Relaxed structures: Pt2NiPdS8

In Pt2NiPdS8, every S atom was replaced by O, Se or Te. Each began in the structure of Pt2NiPdS8, and the atoms and the lattice relaxed within its symmetry.

Pt2NiPdS8 (P-1), relaxed in r2SCAN+rVV10:
{"group": "P-1", "cell": {"a": 6.048, "b": 6.099, "c": 7.028, "alpha": 73.28, "beta": 89.99, "gamma": 60.49}, "sites": [["Ni", "1b", 0, 0, 0.5], ["Pd", "1a", 0, 0, 0], ["Pt", "2i", 0.499, 0.001, 0.7471], ["S", "2i", 0.0389, 0.2417, 0.6792], ["S", "2i", 0.0418, 0.2408, 0.2002], ["S", "2i", 0.4401, 0.7607, 0.56], ["S", "2i", 0.4577, 0.7531, 0.0614]]}

Pt2NiPdSe8 (P-1), held on the lattice of Pt2NiPdS8, relaxed in r2SCAN+rVV10:
{"group": "P-1", "cell": {"a": 6.048, "b": 6.099, "c": 7.028, "alpha": 73.28, "beta": 89.99, "gamma": 60.5}, "sites": [["Ni", "1b", 0, 0, 0.5], ["Pd", "1a", 0, 0, 0], ["Pt", "2i", 0.4977, 0.0014, 0.7477], ["Se", "2i", 0.0216, 0.2735, 0.6708], ["Se", "2i", 0.0269, 0.2708, 0.1922], ["Se", "2i", 0.4514, 0.7346, 0.5663], ["Se", "2i", 0.4728, 0.7229, 0.0694]]}
